Relaxed structures: W3Mo3Pt2

In W3Mo3Pt2, every Pt atom was replaced by Al, Ru or Rh. Each began in the structure of W3Mo3Pt2, and the atoms and the lattice relaxed within its symmetry.

W3Mo3Pt2 (P-4m2), relaxed in LDA (VASP):
{"group": "P-4m2", "cell": {"a": 3.923, "c": 7.806}, "sites": [["Mo", "1c", 0.5, 0.5, 0.5], ["Mo", "2g", 0, 0.5, 0.2504], ["Pt", "1a", 0, 0, 0], ["Pt", "1d", 0, 0, 0.5], ["W", "1b", 0.5, 0.5, 0], ["W", "2g", 0, 0.5, 0.7496]]}

W3Mo3Pt2 (P-4m2), relaxed in SOGGA (VASP):
{"group": "P-4m2", "cell": {"a": 3.933, "c": 7.833}, "sites": [["Mo", "1c", 0.5, 0.5, 0.5], ["Mo", "2g", 0, 0.5, 0.2506], ["Pt", "1a", 0, 0, 0], ["Pt", "1d", 0, 0, 0.5], ["W", "1b", 0.5, 0.5, 0], ["W", "2g", 0, 0.5, 0.7493]]}

W3Mo3Pt2 (P-4m2), relaxed in r2SCAN+SOC (our DFT code):
{"group": "P-4m2", "cell": {"a": 3.961, "c": 7.89}, "sites": [["Mo", "1c", 0.5, 0.5, 0.5], ["Mo", "2g", 0, 0.5, 0.2504], ["Pt", "1a", 0, 0, 0], ["Pt", "1d", 0, 0, 0.5], ["W", "1b", 0.5, 0.5, 0], ["W", "2g", 0, 0.5, 0.7495]]}

W3Mo3Pt2 (P-4m2), relaxed in HSE06 (our DFT code):
{"group": "P-4m2", "cell": {"a": 3.94, "c": 7.891}, "sites": [["Mo", "1c", 0.5, 0.5, 0.5], ["Mo", "2g", 0, 0.5, 0.2509], ["Pt", "1a", 0, 0, 0], ["Pt", "1d", 0, 0, 0.5], ["W", "1b", 0.5, 0.5, 0], ["W", "2g", 0, 0.5, 0.7488]]}

W3Mo3Al2 (P-4m2), relaxed in PBEsol (our DFT code):
{"group": "P-4m2", "cell": {"a": 4.315, "c": 6.527}, "sites": [["Al", "1a", 0, 0, 0], ["Al", "1d", 0, 0, 0.5], ["Mo", "1c", 0.5, 0.5, 0.5], ["Mo", "2g", 0, 0.5, 0.2498], ["W", "1b", 0.5, 0.5, 0], ["W", "2g", 0, 0.5, 0.7501]]}

W3Mo3Al2 (P-4m2), relaxed in LDA (VASP):
{"group": "P-4m2", "cell": {"a": 4.289, "c": 6.494}, "sites": [["Al", "1a", 0, 0, 0], ["Al", "1d", 0, 0, 0.5], ["Mo", "1c", 0.5, 0.5, 0.5], ["Mo", "2g", 0, 0.5, 0.2498], ["W", "1b", 0.5, 0.5, 0], ["W", "2g", 0, 0.5, 0.7504]]}

W3Mo3Al2 (P-4m2), relaxed in SOGGA (VASP):
{"group": "P-4m2", "cell": {"a": 4.311, "c": 6.507}, "sites": [["Al", "1a", 0, 0, 0], ["Al", "1d", 0, 0, 0.5], ["Mo", "1c", 0.5, 0.5, 0.5], ["Mo", "2g", 0, 0.5, 0.2499], ["W", "1b", 0.5, 0.5, 0], ["W", "2g", 0, 0.5, 0.75]]}

W3Mo3Al2 (P-4m2), relaxed in r2SCAN+SOC (our DFT code):
{"group": "P-4m2", "cell": {"a": 4.331, "c": 6.574}, "sites": [["Al", "1a", 0, 0, 0], ["Al", "1d", 0, 0, 0.5], ["Mo", "1c", 0.5, 0.5, 0.5], ["Mo", "2g", 0, 0.5, 0.2497], ["W", "1b", 0.5, 0.5, 0], ["W", "2g", 0, 0.5, 0.7503]]}

W3Mo3Al2 (P-4m2), relaxed in HSE06 (our DFT code):
{"group": "P-4m2", "cell": {"a": 4.308, "c": 6.585}, "sites": [["Al", "1a", 0, 0, 0], ["Al", "1d", 0, 0, 0.5], ["Mo", "1c", 0.5, 0.5, 0.5], ["Mo", "2g", 0, 0.5, 0.2499], ["W", "1b", 0.5, 0.5, 0], ["W", "2g", 0, 0.5, 0.7498]]}

W3Mo3Ru2 (P-4m2), unstable to distortion according to a learned potential, relaxed in PBEsol (our DFT code):
{"group": "P-4m2", "cell": {"a": 3.911, "c": 7.884}, "sites": [["Mo", "1c", 0.5, 0.5, 0.5], ["Mo", "2g", 0, 0.5, 0.2512], ["Ru", "1a", 0, 0, 0], ["Ru", "1d", 0, 0, 0.5], ["W", "1b", 0.5, 0.5, 0], ["W", "2g", 0, 0.5, 0.7487]]}

W3Mo3Ru2 (P-4m2), unstable to distortion according to a learned potential, relaxed in LDA (VASP):
{"group": "P-4m2", "cell": {"a": 3.894, "c": 7.819}, "sites": [["Mo", "1c", 0.5, 0.5, 0.5], ["Mo", "2g", 0, 0.5, 0.2509], ["Ru", "1a", 0, 0, 0], ["Ru", "1d", 0, 0, 0.5], ["W", "1b", 0.5, 0.5, 0], ["W", "2g", 0, 0.5, 0.749]]}

W3Mo3Ru2 (P-4m2), unstable to distortion according to a learned potential, relaxed in SOGGA (VASP):
{"group": "P-4m2", "cell": {"a": 3.905, "c": 7.871}, "sites": [["Mo", "1c", 0.5, 0.5, 0.5], ["Mo", "2g", 0, 0.5, 0.2512], ["Ru", "1a", 0, 0, 0], ["Ru", "1d", 0, 0, 0.5], ["W", "1b", 0.5, 0.5, 0], ["W", "2g", 0, 0.5, 0.7485]]}

W3Mo3Ru2 (P-4m2), unstable to distortion according to a learned potential, relaxed in r2SCAN+SOC (our DFT code):
{"group": "P-4m2", "cell": {"a": 3.938, "c": 7.907}, "sites": [["Mo", "1c", 0.5, 0.5, 0.5], ["Mo", "2g", 0, 0.5, 0.2512], ["Ru", "1a", 0, 0, 0], ["Ru", "1d", 0, 0, 0.5], ["W", "1b", 0.5, 0.5, 0], ["W", "2g", 0, 0.5, 0.7488]]}

W3Mo3Ru2 (P-4m2), unstable to distortion according to a learned potential, relaxed in HSE06 (our DFT code):
{"group": "P-4m2", "cell": {"a": 3.95, "c": 7.748}, "sites": [["Mo", "1c", 0.5, 0.5, 0.5], ["Mo", "2g", 0, 0.5, 0.2515], ["Ru", "1a", 0, 0, 0], ["Ru", "1d", 0, 0, 0.5], ["W", "1b", 0.5, 0.5, 0], ["W", "2g", 0, 0.5, 0.7485]]}

W3Mo3Rh2 (P-4m2), unstable to distortion according to a learned potential, relaxed in PBEsol (our DFT code):
{"group": "P-4m2", "cell": {"a": 3.921, "c": 7.806}, "sites": [["Mo", "1c", 0.5, 0.5, 0.5], ["Mo", "2g", 0, 0.5, 0.2506], ["Rh", "1a", 0, 0, 0], ["Rh", "1d", 0, 0, 0.5], ["W", "1b", 0.5, 0.5, 0], ["W", "2g", 0, 0.5, 0.7492]]}

W3Mo3Rh2 (P-4m2), unstable to distortion according to a learned potential, relaxed in LDA (VASP):
{"group": "P-4m2", "cell": {"a": 3.9, "c": 7.758}, "sites": [["Mo", "1c", 0.5, 0.5, 0.5], ["Mo", "2g", 0, 0.5, 0.2505], ["Rh", "1a", 0, 0, 0], ["Rh", "1d", 0, 0, 0.5], ["W", "1b", 0.5, 0.5, 0], ["W", "2g", 0, 0.5, 0.7495]]}

W3Mo3Rh2 (P-4m2), unstable to distortion according to a learned potential, relaxed in SOGGA (VASP):
{"group": "P-4m2", "cell": {"a": 3.914, "c": 7.794}, "sites": [["Mo", "1c", 0.5, 0.5, 0.5], ["Mo", "2g", 0, 0.5, 0.2507], ["Rh", "1a", 0, 0, 0], ["Rh", "1d", 0, 0, 0.5], ["W", "1b", 0.5, 0.5, 0], ["W", "2g", 0, 0.5, 0.7491]]}

W3Mo3Rh2 (P-4m2), unstable to distortion according to a learned potential, relaxed in r2SCAN+SOC (our DFT code):
{"group": "P-4m2", "cell": {"a": 3.944, "c": 7.844}, "sites": [["Mo", "1c", 0.5, 0.5, 0.5], ["Mo", "2g", 0, 0.5, 0.2506], ["Rh", "1a", 0, 0, 0], ["Rh", "1d", 0, 0, 0.5], ["W", "1b", 0.5, 0.5, 0], ["W", "2g", 0, 0.5, 0.7493]]}

W3Mo3Rh2 (P-4m2), unstable to distortion according to a learned potential, relaxed in HSE06 (our DFT code):
{"group": "P-4m2", "cell": {"a": 3.913, "c": 7.864}, "sites": [["Mo", "1c", 0.5, 0.5, 0.5], ["Mo", "2g", 0, 0.5, 0.2509], ["Rh", "1a", 0, 0, 0], ["Rh", "1d", 0, 0, 0.5], ["W", "1b", 0.5, 0.5, 0], ["W", "2g", 0, 0.5, 0.7489]]}
